Relaxed structures: Fe2TlS2

In Fe2TlS2, every Tl atom was replaced by Al or In. Each began in the structure of Fe2TlS2, and the atoms and the lattice relaxed within its symmetry.

Fe2TlS2 (I4/mmm), relaxed in r2SCAN (VASP):
{"group": "I4/mmm", "cell": {"a": 3.656, "c": 13.039}, "sites": [["Fe", "4d", 0, 0.5, 0.25], ["S", "4e", 0, 0, 0.3386], ["Tl", "2a", 0, 0, 0]]}

Fe2TlS2 (I4/mmm), relaxed in AM05 (VASP):
{"group": "I4/mmm", "cell": {"a": 3.635, "c": 12.783}, "sites": [["Fe", "4d", 0, 0.5, 0.25], ["S", "4e", 0, 0, 0.3403], ["Tl", "2a", 0, 0, 0]]}

Fe2TlS2 (I4/mmm), relaxed in MS-PBEl (VASP):
{"group": "I4/mmm", "cell": {"a": 3.648, "c": 13.184}, "sites": [["Fe", "4d", 0, 0.5, 0.25], ["S", "4e", 0, 0, 0.3389], ["Tl", "2a", 0, 0, 0]]}

Fe2AlS2 (I4/mmm), unstable to distortion according to a learned potential, relaxed in PBEsol (Quantum ESPRESSO):
{"group": "I4/mmm", "cell": {"a": 3.585, "c": 11.799}, "sites": [["Al", "2a", 0, 0, 0], ["Fe", "4d", 0, 0.5, 0.25], ["S", "4e", 0, 0, 0.35]]}

Fe2AlS2 (I4/mmm), unstable to distortion according to a learned potential, relaxed in AM05 (VASP):
{"group": "I4/mmm", "cell": {"a": 3.584, "c": 11.779}, "sites": [["Al", "2a", 0, 0, 0], ["Fe", "4d", 0, 0.5, 0.25], ["S", "4e", 0, 0, 0.3505]]}

Fe2AlS2 (I4/mmm), unstable to distortion according to a learned potential, relaxed in MS-PBEl (VASP):
{"group": "I4/mmm", "cell": {"a": 3.595, "c": 12.086}, "sites": [["Al", "2a", 0, 0, 0], ["Fe", "4d", 0, 0.5, 0.25], ["S", "4e", 0, 0, 0.3492]]}

Fe2InS2 (I4/mmm), relaxed in PBEsol (Quantum ESPRESSO):
{"group": "I4/mmm", "cell": {"a": 3.615, "c": 12.575}, "sites": [["Fe", "4d", 0, 0.5, 0.25], ["In", "2a", 0, 0, 0], ["S", "4e", 0, 0, 0.3424]]}

Fe2InS2 (I4/mmm), relaxed in AM05 (VASP):
{"group": "I4/mmm", "cell": {"a": 3.618, "c": 12.65}, "sites": [["Fe", "4d", 0, 0.5, 0.25], ["In", "2a", 0, 0, 0], ["S", "4e", 0, 0, 0.342]]}

Fe2InS2 (I4/mmm), relaxed in MS-PBEl (VASP):
{"group": "I4/mmm", "cell": {"a": 3.632, "c": 13.038}, "sites": [["Fe", "4d", 0, 0.5, 0.25], ["In", "2a", 0, 0, 0], ["S", "4e", 0, 0, 0.3405]]}

Fe2AlS2 (I4/mmm), held on the lattice of Fe2TlS2, relaxed in r2SCAN (VASP):
{"group": "I4/mmm", "cell": {"a": 3.656, "c": 13.04}, "sites": [["Al", "2a", 0, 0, 0], ["Fe", "4d", 0, 0.5, 0.25], ["S", "4e", 0, 0, 0.3395]]}

Fe2AlS2 (I4/mmm), held on the lattice of Fe2TlS2, relaxed in PBEsol (Quantum ESPRESSO):
{"group": "I4/mmm", "cell": {"a": 3.631, "c": 12.695}, "sites": [["Al", "2a", 0, 0, 0], ["Fe", "4d", 0, 0.5, 0.25], ["S", "4e", 0, 0, 0.3424]]}

Fe2AlS2 (I4/mmm), held on the lattice of Fe2TlS2, relaxed in AM05 (VASP):
{"group": "I4/mmm", "cell": {"a": 3.635, "c": 12.783}, "sites": [["Al", "2a", 0, 0, 0], ["Fe", "4d", 0, 0.5, 0.25], ["S", "4e", 0, 0, 0.3419]]}

Fe2AlS2 (I4/mmm), held on the lattice of Fe2TlS2, relaxed in MS-PBEl (VASP):
{"group": "I4/mmm", "cell": {"a": 3.648, "c": 13.179}, "sites": [["Al", "2a", 0, 0, 0], ["Fe", "4d", 0, 0.5, 0.25], ["S", "4e", 0, 0, 0.3403]]}
